Magnetic moments of NaV6Cu2O12 (P-3)

The starting structure is that of NaLi2Ru6O12 (P-3), with Ru replaced by V, and Li replaced by Cu.

VASP relaxed the atoms and the lattice in PBE+U, with PBE PAW potentials (O, Na_pv, V_pv, Cu), a 520 eV cutoff, Gaussian smearing of 0.05 eV, U = 3.25 eV on V d and 3×3×8 k-points along the computed cell's own vectors. r2SCAN was run once at that geometry, with no U, from the same starting spins. The spins are collinear and spin–orbit coupling is left out, so no moment has an orbital part. An atom's moment is the part within a sphere round it, so the atoms' moments needn't add up to the cell's. In a test, such moments on V to Ni lay typically 0.2 to 0.4 μB from measured ordered moments. In a test, a search of spin orders like the one below ended with antiparallel spins for three in four known antiferromagnets, and with parallel ones for seven in eight ferromagnets.

Computing times, on virtual CPUs of a shared Intel Xeon server
Method | k-points | Work | Runs | Total CPU time
PBE+U (VASP) | 3×3×8 | 1 cell of 21 atoms, relaxed | 20 | 38 h
r2SCAN (VASP) | 3×3×8 | 1 cell of 21 atoms, fixed geometry | 1 | 1.7 h
A total includes any relaxation, mostly from another method's geometry, and further runs for band edges, spin states, other properties or references, whose cells and meshes can differ.

A machine-learned potential finds that the relaxed structure, once disturbed, distorts and gains about 12 meV per atom or more. The atoms moved far, or the cell changed much in shape, as it relaxed. So its bonds may not be those of the starting structure. In a metal, r2SCAN tends to overstate moments. The PBE+U formation energy is against the pure elements, each relaxed by the same method but with no U on V. It includes the fitted corrections of Wang et al. (2021) that the Materials Project uses: −0.687 eV for each O and −1.700 eV for each V. In a test on known compounds, such values lay typically 0.05 eV per atom from measured enthalpies, and over 0.18 in one case of ten. It doesn't show whether the crystal is stable against other compounds.

The crystal is trigonal, P-3 (No. 147), with a = 9.396 Å, c = 3.082 Å. These and the sites are of the conventional cell, and the computed one has 21 atoms.

Element | Site | Position | Spin moment in PBE+U (μB) | Spin moment in r2SCAN (μB)
O | 6g | 0.5967, 0.1098, 0.2520 | −0.10 | −0.08
O | 6g | 0.1943, 0.3074, 0.2412 | −0.07 | −0.08
Na | 1a | 0, 0, 0 | 0.00 | 0.00
V | 6g | 0.0130, 0.3529, 0.2533 | 1.70 | 1.64
Cu | 2d | 2/3, 1/3, 0.2530 | −0.34 | −0.25

Net spin moment of the 21-atom cell: PBE+U gives 9.00 μB, r2SCAN gives 9.00 μB
Formation energy: PBE+U gives −2.156 eV/atom
Volume: PBE+U gives 11.22 Å³ per atom

In PBE+U the state given has parallel spins, and no gap or one of under 0.1 eV. Its spins started with sizes of 3 μB on V and 1 μB on Cu. The crystal was first relaxed from a start with parallel spins, and two other patterns of signs were then tried at that geometry. The first state is the one given. The nearest other had antiparallel spins that don't cancel, with a net moment of 2.73 μB for this cell, and lay 44 meV per atom of V above it. An order that wasn't tried may lie lower. The relaxation kept the symmetry of the atoms and their starting spins. Any distortions of under 0.02 Å were then averaged out.